Crystal record: Ta2RuCN2 (Cm)

This crystal was built from Ta2NbCN2 (Pm; itself made from TaN by substitution) by replacing Nb by Ru.

Method
The DFT code relaxed the cell in PBE, with the DFT code's soft PAW datasets, plane waves to 420 eV, Gaussian smearing of 0.1 eV. A copy was also relaxed with the machine-learned potential MACE-MPA-0.

Computing times, on virtual CPUs of a shared Intel Xeon (Granite Rapids) server
Method | k-points | One run
PBE | 8×12×8 | 4.6 min on 1 CPU
MACE-MPA-0 | n/a | under 1 s on 1 CPU
One run is the wall time to compute the 6-atom cell from scratch, at fixed geometry with those k-points, plus any analysis of its bands, orbitals and charges, which differs between methods.

An atom moved by 0.8 Å as the cell relaxed, so its bonds may not be those that it was built with. The cell's proportions changed by 39% as it relaxed. The density of states is a broadened average over interpolated bands, and can be 20% or more from the value at the Fermi level itself. The formation energy's elemental references include diamond-cubic C.

Structure
data_Ta2RuCN2
_symmetry_space_group_name_H-M 'Cm'
_symmetry_Int_Tables_number 8
_cell_length_a 10.694
_cell_length_b 2.939
_cell_length_c 4.826
_cell_angle_alpha 90
_cell_angle_beta 112.65
_cell_angle_gamma 90
loop_
_atom_site_label
_atom_site_fract_x
_atom_site_fract_y
_atom_site_fract_z
C1 0.9223 0 0.6353
N1 0.2266 0 0.934
N2 0.0879 0 0.3355
Ru1 0.2905 0 0.4049
Ta1 0.8892 0 0.0497
Ta2 0.5835 0 0.6405

Properties
Method | Formation energy (eV/atom) | Volume per atom (Å³) | Bulk modulus (GPa) | Density of states at E_F (states/eV per atom)
PBE | −0.392 | 11.66 | n/a | 0.30
MACE-MPA-0 | −0.439 | 11.37 | 196 | n/a

It has no band gap in PBE, and the states at the Fermi level are mainly Ta d and Ru d.

Stability
At 0 K, MACE-MPA-0 finds no imaginary vibration in a supercell of 24 atoms.